Crystal record: W8CoNiSi2 (P422)

The starting structure is that of Nb4NiSi (P4/mcc), with half of the Ni replaced by Co and Nb replaced by W in one ordered arrangement.

We optimised the atoms and lattice with plane-wave PBEsol in VASP, keeping the symmetry. For comparison we relaxed it with the machine-learned potential MACE-MPA-0.

Computing times, on virtual CPUs of a shared server
Method | k-points | One run
PBEsol (VASP) | 5×5×7 | 5.1 min on 1 CPU
MACE-MPA-0 | n/a | under 1 s on 1 CPU
One run is the wall time to compute the 12-atom cell from scratch, at fixed geometry with those k-points, plus any analysis of its bands, orbitals and charges, which differs between methods.

The density of states is a broadened average over interpolated bands, and can be 20% or more from the value at the Fermi level itself. The properties listed below are for a state with no moment on Co or Ni.

Property | Method and value
Formation energy (eV/atom) | PBEsol gives −0.145, MACE-MPA-0 gives −0.097
Volume per atom (Å³) | PBEsol gives 14.05, MACE-MPA-0 gives 14.16
Bulk modulus (GPa) | MACE-MPA-0 gives 319
Density of states within 0.4 eV of E_F (states/eV per atom) | PBEsol gives 0.56

It has no band gap in PBEsol, and the states at the Fermi level are mainly W d.

At 0 K, MACE-MPA-0 finds no imaginary vibration in a supercell of 24 atoms.

The crystal is tetragonal (P422). Its primitive cell in POSCAR format:
W8CoNiSi2
1.0
-5.906 0 0
0 -5.906 0
0 0 4.8343
Si Co Ni W
2 1 1 8
Direct
0.5 0.5 0.5
0.5 0.5 0
0 0 0.5
0 0 0
0.3382 0.1579 0.2512
0.6618 0.8421 0.2512
0.1579 0.6618 0.2512
0.8421 0.3382 0.2512
0.3382 0.8421 0.7488
0.8421 0.6618 0.7488
0.1579 0.3382 0.7488
0.6618 0.1579 0.7488